Relaxed structures: NbNiSi

One point defect at a time was put into NbNiSi: Nb-on-Ni antisite; Ni-on-Nb antisite. The perfect cell has 24 atoms. Its lattice was held, and the atoms relaxed.

NbNiSi (F-43m), relaxed in PW91 (VASP):
{"group": "F-43m", "cell": {"a": 5.688}, "sites": [["Nb", "4d", 0.25, 0.25, 0.75], ["Ni", "4a", 0, 0, 0], ["Si", "4c", 0.25, 0.25, 0.25]]}

A neutral Nb-on-Ni antisite in NbNiSi (F-43m), 24-atom cell, relaxed in PBEsol (our DFT code):
{"group": "F-43m", "cell": {"a": 11.228}, "sites": [["Nb", "4a", 0, 0, 0], ["Nb", "16e", 0.1262, 0.1262, 0.6262], ["Nb", "16e", 0.1313, 0.1313, 0.1313], ["Ni", "4b", 0, 0, 0.5], ["Ni", "24g", 0.0028, 0.25, 0.75], ["Si", "16e", 0.1234, 0.1234, 0.3766], ["Si", "16e", 0.1274, 0.1274, 0.8726]]}

A neutral Nb-on-Ni antisite in NbNiSi (F-43m), 24-atom cell, relaxed in PW91 (VASP):
{"group": "F-43m", "cell": {"a": 11.377}, "sites": [["Nb", "4a", 0, 0, 0], ["Nb", "16e", 0.1262, 0.1262, 0.6262], ["Nb", "16e", 0.1317, 0.1317, 0.1317], ["Ni", "4b", 0, 0, 0.5], ["Ni", "24g", 0.0032, 0.25, 0.75], ["Si", "16e", 0.1232, 0.1232, 0.3768], ["Si", "16e", 0.1273, 0.1273, 0.8727]]}

A neutral Ni-on-Nb antisite in NbNiSi (F-43m), 24-atom cell, relaxed in PBEsol (our DFT code):
{"group": "F-43m", "cell": {"a": 11.228}, "sites": [["Nb", "4c", 0.25, 0.25, 0.25], ["Nb", "24f", 0, 0, 0.2498], ["Ni", "4d", 0.25, 0.25, 0.75], ["Ni", "16e", 0.1216, 0.1216, 0.6216], ["Ni", "16e", 0.1254, 0.1254, 0.1254], ["Si", "4a", 0, 0, 0], ["Si", "4b", 0, 0, 0.5], ["Si", "24g", 0.0113, 0.25, 0.75]]}

A neutral Ni-on-Nb antisite in NbNiSi (F-43m), 24-atom cell, relaxed in PW91 (VASP):
{"group": "F-43m", "cell": {"a": 11.377}, "sites": [["Nb", "4c", 0.25, 0.25, 0.25], ["Nb", "24f", 0, 0, 0.2498], ["Ni", "4d", 0.25, 0.25, 0.75], ["Ni", "16e", 0.1218, 0.1218, 0.6218], ["Ni", "16e", 0.1254, 0.1254, 0.1254], ["Si", "4a", 0, 0, 0], ["Si", "4b", 0, 0, 0.5], ["Si", "24g", 0.0107, 0.25, 0.75]]}
